Relaxed structures: NbPt2Si3

One point defect at a time was put into NbPt2Si3: Si vacancy (next to 4 Nb and 2 Pt); Si vacancy (next to 1 Nb, 5 Pt and 2 Si); Pt vacancy (10-fold site). The perfect cell has 24 atoms. Its lattice was held, and the atoms relaxed.

NbPt2Si3 (Pmc21), relaxed in r2SCAN:
{"group": "Pmc2_1", "cell": {"a": 3.556, "b": 9.363, "c": 5.515}, "sites": [["Nb", "2a", 0, 0.3962, 0.9971], ["Pt", "2a", 0, 0.2806, 0.499], ["Pt", "2b", 0.5, 0.0302, 0.5003], ["Si", "2a", 0, 0.1231, 0.1535], ["Si", "2b", 0.5, 0.2177, 0.8131], ["Si", "2b", 0.5, 0.4293, 0.3357]]}

A neutral Si vacancy (next to 4 Nb and 2 Pt) in NbPt2Si3 (Pmc21), 24-atom cell, relaxed in r2SCAN:
23
Lattice="3.5561 0 -5.5153 -3.5561 0 -5.5153 0 9.3626 0" pbc="T T T"
Si 0.042 1.175 -9.131
Nb -0.015 3.686 -8.286
Pt -0.046 6.708 -8.253
Pt 1.778 9.067 -8.252
Si 1.778 5.349 -7.433
Si -1.778 2.02 -7.282
Si -1.778 5.235 -7.255
Si 1.778 2.092 -7.18
Si 0.004 8.213 -6.361
Pt -1.778 0.279 -5.505
Pt 1.778 0.301 -5.521
Pt -3.44 2.689 -5.519
Pt -0.116 2.689 -5.519
Nb 0.025 5.672 -5.483
Nb 3.531 5.672 -5.483
Si 1.778 3.955 -4.695
Si 1.778 7.325 -4.492
Si -1.778 7.319 -4.442
Si -0.042 1.175 -3.616
Nb 0.015 3.686 -2.77
Pt 1.778 9.099 -2.777
Pt 0.046 6.708 -2.737
Si -0.004 8.213 -0.846

A neutral Si vacancy (next to 4 Nb and 2 Pt) in NbPt2Si3 (Pmc21), 24-atom cell, relaxed in PBEsol:
23
Lattice="3.5546 0 -5.4828 -3.5546 0 -5.4828 0 9.2821 0" pbc="T T T"
Nb -0.012 5.609 -10.926
Si 0.042 1.153 -9.091
Nb 0.005 3.669 -8.265
Pt -0.052 6.647 -8.202
Pt -1.777 9.001 -8.217
Pt 1.777 8.971 -8.173
Si 1.777 5.307 -7.366
Si -1.777 2.019 -7.269
Si -1.777 5.166 -7.208
Si 1.777 2.086 -7.144
Si 0.003 8.15 -6.317
Pt -1.777 0.298 -5.452
Pt 1.777 0.327 -5.459
Pt -3.424 2.676 -5.512
Pt -0.131 2.676 -5.512
Nb 0.012 5.609 -5.443
Si 1.777 3.915 -4.668
Si 1.777 7.25 -4.465
Si -1.777 7.247 -4.412
Si -0.042 1.153 -3.608
Nb -0.005 3.669 -2.782
Pt 0.052 6.647 -2.72
Si -0.003 8.15 -0.834

A neutral Si vacancy (next to 1 Nb, 5 Pt and 2 Si) in NbPt2Si3 (Pmc21), 24-atom cell, relaxed in r2SCAN:
23
Lattice="3.5561 0 -5.5153 -3.5561 0 -5.5153 0 9.3626 0" pbc="T T T"
Nb 0 5.672 -11.019
Si 0 1.1 -9.13
Nb 0 3.689 -8.279
Pt 0 6.717 -8.282
Pt -1.791 9.101 -8.183
Pt 1.791 9.101 -8.183
Si -1.784 5.34 -7.404
Si 1.784 5.34 -7.404
Si -1.722 1.99 -7.218
Si 1.722 1.99 -7.218
Si 0 8.294 -6.389
Pt 0 2.649 -5.534
Nb 0 5.689 -5.524
Pt -1.825 0.269 -5.444
Pt 1.825 0.269 -5.444
Si -1.785 3.997 -4.633
Si 1.785 3.997 -4.633
Si -1.759 7.372 -4.471
Si 1.759 7.372 -4.471
Nb 0 3.677 -2.769
Pt 0 6.727 -2.769
Si 0 8.248 -0.907
Pt 0 2.608 -0.04

A neutral Si vacancy (next to 1 Nb, 5 Pt and 2 Si) in NbPt2Si3 (Pmc21), 24-atom cell, relaxed in PBEsol:
23
Lattice="3.5546 0 -5.4828 -3.5546 0 -5.4828 0 9.2821 0" pbc="T T T"
Nb 0 5.618 -10.957
Si 0 1.082 -9.073
Nb 0 3.663 -8.231
Pt 0 6.66 -8.242
Pt -1.805 9.009 -8.123
Pt 1.805 9.009 -8.123
Si -1.784 5.287 -7.354
Si 1.784 5.287 -7.354
Si -1.73 1.985 -7.187
Si 1.73 1.985 -7.187
Si 0 8.234 -6.359
Pt 0 2.611 -5.505
Nb 0 5.634 -5.497
Pt -1.815 0.289 -5.395
Pt 1.815 0.289 -5.395
Si -1.78 3.964 -4.605
Si 1.78 3.964 -4.605
Si -1.761 7.298 -4.45
Si 1.761 7.298 -4.45
Nb 0 3.643 -2.758
Pt 0 6.662 -2.761
Si 0 8.186 -0.891
Pt 0 2.595 -0.047

A neutral Pt vacancy (10-fold site) in NbPt2Si3 (Pmc21), 24-atom cell, relaxed in r2SCAN:
23
Lattice="3.5561 0 -5.5153 -3.5561 0 -5.5153 0 9.3626 0" pbc="T T T"
Si -0.024 1.106 -9.144
Nb 0 3.687 -8.268
Pt 0.007 6.722 -8.275
Pt -1.778 9.046 -8.06
Si -1.778 5.334 -7.4
Si 1.778 5.328 -7.353
Si 1.778 1.992 -7.261
Si -1.778 1.976 -7.187
Si -0.034 8.27 -6.416
Pt 1.778 0.281 -5.462
Pt 0.023 2.627 -5.526
Pt 3.533 2.627 -5.526
Nb -3.522 5.704 -5.508
Nb -0.034 5.704 -5.508
Si -1.778 3.973 -4.652
Si 1.778 4.084 -4.597
Si -1.778 7.397 -4.498
Si 1.778 7.34 -4.442
Si 0.024 1.106 -3.629
Nb 0 3.687 -2.752
Pt -0.007 6.722 -2.759
Pt -1.778 9.065 -2.829
Si 0.034 8.27 -0.901

A neutral Pt vacancy (10-fold site) in NbPt2Si3 (Pmc21), 24-atom cell, relaxed in PBEsol:
23
Lattice="3.5546 0 -5.4828 -3.5546 0 -5.4828 0 9.2821 0" pbc="T T T"
Si -0.024 1.088 -9.093
Nb 0 3.66 -8.222
Pt 0.009 6.662 -8.233
Pt -1.777 8.953 -8.01
Si -1.777 5.285 -7.352
Si 1.777 5.277 -7.306
Si 1.777 1.985 -7.229
Si -1.777 1.965 -7.133
Si -0.037 8.211 -6.371
Pt 0.027 2.611 -5.502
Pt 3.528 2.611 -5.502
Nb -3.52 5.649 -5.479
Nb -0.034 5.649 -5.479
Pt 1.777 0.295 -5.418
Si -1.777 3.945 -4.614
Si 1.777 4.056 -4.563
Si -1.777 7.324 -4.481
Si 1.777 7.265 -4.426
Si 0.024 1.088 -3.611
Pt -0.009 6.662 -2.75
Pt -1.777 8.972 -2.796
Nb 0 3.66 -2.739
Si 0.037 8.211 -0.888
